Relaxed structures: Co2Ni2GeSi3

Biaxial strain was applied to Co2Ni2GeSi3 in the (001) plane. Positive strain is tensile. Indices refer to the conventional cell of the ordered crystal (Pm). The atoms and the rest of the lattice relaxed, so that the only stress is the imposed one.

Co2Ni2GeSi3 (Pm), relaxed in PBE (GPAW):
{"group": "Pm", "cell": {"a": 5.271, "b": 3.217, "c": 5.851, "beta": 90.07}, "sites": [["Co", "1a", 0.5113, 0, 0.3127], ["Co", "1a", 0.9995, 0, 0.1982], ["Ge", "1b", 0.3127, 0.5, 0.0802], ["Ni", "1b", 0.4988, 0.5, 0.6901], ["Ni", "1b", 0.9916, 0.5, 0.8011], ["Si", "1a", 0.184, 0, 0.5661], ["Si", "1a", 0.6869, 0, 0.9311], ["Si", "1b", 0.8152, 0.5, 0.4206]]}

Co2Ni2GeSi3 (Pm), +0.8% biaxial strain in the (001) plane, relaxed in PBE (GPAW):
{"group": "Pm", "cell": {"a": 5.313, "b": 3.242, "c": 5.807, "beta": 90.04}, "sites": [["Co", "1a", 0.5117, 0, 0.3129], ["Co", "1a", 0.9993, 0, 0.1976], ["Ge", "1b", 0.3126, 0.5, 0.0816], ["Ni", "1b", 0.4989, 0.5, 0.6894], ["Ni", "1b", 0.9914, 0.5, 0.802], ["Si", "1a", 0.184, 0, 0.5673], ["Si", "1a", 0.6866, 0, 0.9297], ["Si", "1b", 0.8154, 0.5, 0.4194]]}

Co2Ni2GeSi3 (Pm), +1.6% biaxial strain in the (001) plane, relaxed in PBE (GPAW):
{"group": "Pm", "cell": {"a": 5.355, "b": 3.268, "c": 5.764, "beta": 90.01}, "sites": [["Co", "1a", 0.5121, 0, 0.3132], ["Co", "1a", 0.9991, 0, 0.197], ["Ge", "1b", 0.3124, 0.5, 0.0831], ["Ni", "1b", 0.4991, 0.5, 0.6887], ["Ni", "1b", 0.9913, 0.5, 0.8029], ["Si", "1a", 0.1841, 0, 0.5686], ["Si", "1a", 0.6864, 0, 0.9283], ["Si", "1b", 0.8156, 0.5, 0.4182]]}

Co2Ni2GeSi3 (Pm), +2.4% biaxial strain in the (001) plane, relaxed in PBE (GPAW):
{"group": "Pm", "cell": {"a": 5.397, "b": 3.294, "c": 5.722, "beta": 90.02}, "sites": [["Co", "1a", 0.5123, 0, 0.6866], ["Co", "1a", 0.9987, 0, 0.8035], ["Ge", "1b", 0.3122, 0.5, 0.9154], ["Ni", "1b", 0.4994, 0.5, 0.312], ["Ni", "1b", 0.9912, 0.5, 0.1962], ["Si", "1a", 0.1842, 0, 0.4301], ["Si", "1a", 0.6863, 0, 0.0731], ["Si", "1b", 0.8157, 0.5, 0.583]]}

Co2Ni2GeSi3 (Pm), +2.4% biaxial strain in the (001) plane, other dimensions held, relaxed in PBE (GPAW):
{"group": "Pm", "cell": {"a": 5.397, "b": 3.294, "c": 5.851, "beta": 90.07}, "sites": [["Co", "1a", 0.5108, 0, 0.312], ["Co", "1a", 0.9977, 0, 0.1989], ["Ge", "1b", 0.3111, 0.5, 0.0827], ["Ni", "1b", 0.5008, 0.5, 0.6898], ["Ni", "1b", 0.9925, 0.5, 0.8012], ["Si", "1a", 0.1853, 0, 0.5675], ["Si", "1a", 0.6876, 0, 0.9295], ["Si", "1b", 0.8142, 0.5, 0.4184]]}
